Relaxed structures: Hf2SnSiO8

In Hf2SnSiO8, one Hf atom in 4 (4-fold site) was replaced by Y, Ta or Bi. All runs used one cell of 24 atoms, in which the atoms and the lattice relaxed.

Y substituting for Hf (4-fold site) in Hf2SnSiO8 (I-4m2), 1 in 4, spin-polarized, relaxed in PBEsol (VASP):
{"group": "P-4m2", "cell": {"a": 6.773, "c": 6.398}, "sites": [["Hf", "1c", 0.5, 0.5, 0.5], ["Hf", "2g", 0, 0.5, 0.2505], ["O", "4j", 0, 0.1889, 0.3384], ["O", "4j", 0, 0.3167, 0.9785], ["O", "4k", 0.1965, 0.5, 0.5311], ["O", "4k", 0.3209, 0.5, 0.1769], ["Si", "1b", 0.5, 0.5, 0], ["Si", "1d", 0, 0, 0.5], ["Sn", "2g", 0, 0.5, 0.75], ["Y", "1a", 0, 0, 0]]}

Ta substituting for Hf (4-fold site) in Hf2SnSiO8 (I-4m2), 1 in 4, relaxed in PBEsol (VASP):
{"group": "P-4m2", "cell": {"a": 6.646, "c": 6.415}, "sites": [["Hf", "1c", 0.5, 0.5, 0.5], ["Hf", "2g", 0, 0.5, 0.2512], ["O", "4j", 0, 0.1785, 0.3191], ["O", "4j", 0, 0.2971, 0.9722], ["O", "4k", 0.1941, 0.5, 0.5225], ["O", "4k", 0.3162, 0.5, 0.1732], ["Si", "1b", 0.5, 0.5, 0], ["Si", "1d", 0, 0, 0.5], ["Sn", "2g", 0, 0.5, 0.7492], ["Ta", "1a", 0, 0, 0]]}

Bi substituting for Hf (4-fold site) in Hf2SnSiO8 (I-4m2), 1 in 4, spin-polarized, relaxed in PBEsol (VASP):
{"group": "P-4m2", "cell": {"a": 6.744, "c": 6.44}, "sites": [["Bi", "1a", 0, 0, 0], ["Hf", "1c", 0.5, 0.5, 0.5], ["Hf", "2g", 0, 0.5, 0.2552], ["O", "4j", 0, 0.1881, 0.3361], ["O", "4j", 0, 0.3183, 0.9774], ["O", "4k", 0.196, 0.5, 0.5306], ["O", "4k", 0.3198, 0.5, 0.1773], ["Si", "1b", 0.5, 0.5, 0], ["Si", "1d", 0, 0, 0.5], ["Sn", "2g", 0, 0.5, 0.7466]]}
